Relaxed structures: CdCO3

Hydrostatic pressure was applied to CdCO3. The atoms and the lattice relaxed at each pressure.

CdCO3 (R-3c), at 3 GPa, relaxed in PBEsol (VASP):
{"group": "R-3c", "cell": {"a": 4.944, "c": 15.811}, "sites": [["C", "6a", 0, 0, 0.25], ["Cd", "6b", 0, 0, 0], ["O", "18e", 0, 0.2613, 0.25]]}

CdCO3 (R-3c), at 6 GPa, relaxed in PBEsol (VASP):
{"group": "R-3c", "cell": {"a": 4.933, "c": 15.465}, "sites": [["C", "6a", 0, 0, 0.25], ["Cd", "6b", 0, 0, 0], ["O", "18e", 0, 0.2613, 0.25]]}

CdCO3 (R-3c), at 12 GPa, relaxed in PBEsol (VASP):
{"group": "R-3c", "cell": {"a": 4.925, "c": 14.807}, "sites": [["C", "6a", 0, 0, 0.25], ["Cd", "6b", 0, 0, 0], ["O", "18e", 0, 0.2608, 0.25]]}
